Computed properties of CoIrHf3Si4 (Cm)

This crystal was built from Co2Hf3Si4 (C2/m) by replacing 50% of the Co by Pd in an ordered pattern, then replacing Pd by Ir.

The geometry is from r2SCAN (our DFT code, 500 eV cutoff) under symmetry constraints. Values from the hybrid HSE06 (our DFT code) and the machine-learned potential PET-OMat-S follow a separate relaxation.

Computing times, on virtual CPUs of a shared AMD EPYC server
Method | k-points | One run
r2SCAN (our DFT code) | 9×9×5 | 3.9 min on 1 CPU
r2SCAN (VASP) | 9×9×5 | not given
rMS-RPBEl (VASP) | 9×9×5 | not given
r2SCAN (our DFT code, second run) | 9×9×5 | 3 min on 1 CPU
HSE06 (our DFT code) | 9×9×5 | 2.6 min on 8 CPUs
PET-OMat-S | n/a | under 1 s on 1 CPU
One run is the wall time to compute the 9-atom cell from scratch, at fixed geometry with those k-points, plus any analysis of its bands, orbitals and charges, which differs between methods.

The properties listed below are for a state with no moment on Co. HSE06 tends to make a metal's bands too wide and its moments too large, so a GGA is often nearer to measurement. The density of states is a broadened average over interpolated bands, and can be 20% or more from the value at the Fermi level itself.

The crystal is monoclinic (Cm). Its primitive cell in POSCAR format:
CoIrHf3Si4
1.0
4.7769 -2.0009 -0.1365
4.7769 2.0009 -0.1365
-2.481 0 7.4014
Si Ir Co Hf
4 1 1 3
Direct
0.1078 0.1078 0.4179
0.8891 0.8891 0.556
0.2713 0.2713 0.9409
0.7218 0.7218 0.0705
0.3505 0.3505 0.694
0.653 0.653 0.309
0.9996 0.9996 0.0128
0.3726 0.3726 0.3069
0.6343 0.6343 0.692

At 0 K, PET-OMat-S finds no imaginary vibration at the zone centre.

Property | r2SCAN | HSE06 | PET-OMat-S
Formation energy (eV/atom) | −0.765 | −0.772 | −0.770
Volume per atom (Å³) | 15.57 | 15.58 | 15.78
Bulk modulus (GPa) | n/a | n/a | 166
Density of states at E_F (states/eV per atom) | 0.48 | 0.35 | n/a

It has no band gap in r2SCAN, and the states at the Fermi level are mainly Hf d and Co d. It has none in HSE06 either.